Relaxed structures: Cu2ZnSnS2Se2

One point defect at a time was put into Cu2ZnSnS2Se2: S vacancy; S interstitial. The perfect cell has 32 atoms. Its lattice was held, and the atoms relaxed.

Cu2ZnSnS2Se2 (Fmm2), relaxed in PBEsol (VASP):
{"group": "Fmm2", "cell": {"a": 7.753, "b": 7.836, "c": 11.068}, "sites": [["Cu", "8b", 0.25, 0.25, 0.239], ["S", "8d", 0.2434, 0, 0.137], ["Se", "8c", 0, 0.237, 0.8666], ["Sn", "4a", 0, 0, 0.5038], ["Zn", "4a", 0, 0, 0.0111]]}

A neutral S vacancy in Cu2ZnSnS2Se2 (Fmm2), 32-atom cell, relaxed in PBEsol (VASP):
31
Lattice="0 7.836 0 7.7533 3.918 5.5339 7.7533 3.918 -5.5339" pbc="T T T"
Sn 7.783 7.836 -5.494
S 9.751 7.836 -4.027
S 9.715 11.754 -4.004
Cu 9.722 5.897 -2.898
Cu 9.722 9.775 -2.898
Cu 5.737 6.395 -2.544
Cu 5.737 9.277 -2.544
Se 3.758 2.057 -1.485
Se 3.758 5.779 -1.485
Se 7.766 5.972 -1.508
Se 7.766 9.7 -1.508
Se 11.58 5.919 -1.407
Se 11.58 9.753 -1.407
Zn 0.511 7.836 -0.201
Zn 11.515 11.754 -0.096
Sn 7.701 3.918 0.036
Zn 3.887 3.918 0.112
Sn 3.973 7.836 0.059
Zn 7.831 7.836 0.107
Sn 12.05 7.836 0.416
S 13.429 11.754 1.353
S 5.728 3.918 1.522
S 5.93 7.836 1.524
S 9.675 7.836 1.456
S 9.712 11.754 1.458
Cu 5.676 5.879 2.641
Cu 9.606 5.887 2.56
Cu 5.676 9.793 2.641
Cu 9.606 9.785 2.56
Se 7.679 5.801 4.006
Se 7.679 9.871 4.006

A neutral S interstitial in Cu2ZnSnS2Se2 (Fmm2), 32-atom cell, relaxed in PBEsol (VASP):
33
Lattice="0 7.836 0 7.7533 3.918 5.5339 7.7533 3.918 -5.5339" pbc="T T T"
S 9.667 7.805 -4.061
S 9.785 11.678 -4.038
S 6.742 4.356 -3.647
Cu 9.632 5.831 -2.997
Cu 9.648 9.732 -2.912
Cu 5.696 9.251 -2.617
Cu 5.864 6.088 -2.549
Se 11.599 9.909 -1.55
Se 11.541 13.594 -1.588
Se 3.84 5.757 -1.457
Se 7.725 9.697 -1.484
Se 3.767 1.999 -1.411
Se 7.901 6.158 -1.334
Sn 11.417 7.833 -0.083
Zn 0.294 0.23 0.01
Sn 7.694 3.981 -0.017
Zn 11.537 11.771 0.032
Sn 15.441 11.845 -0.001
Zn 3.838 3.894 0.132
Sn 3.993 7.794 0.083
Zn 7.783 7.998 0.246
S 13.251 6.83 1.162
S 13.421 11.546 1.402
S 5.728 3.946 1.49
S 9.699 11.788 1.458
S 5.919 7.9 1.583
S 9.631 7.933 1.595
Cu 5.785 5.893 2.603
Cu 9.686 5.908 2.554
Cu 5.803 9.874 2.688
Cu 9.653 9.902 2.675
Se 7.758 5.911 3.946
Se 7.741 10.038 4.068
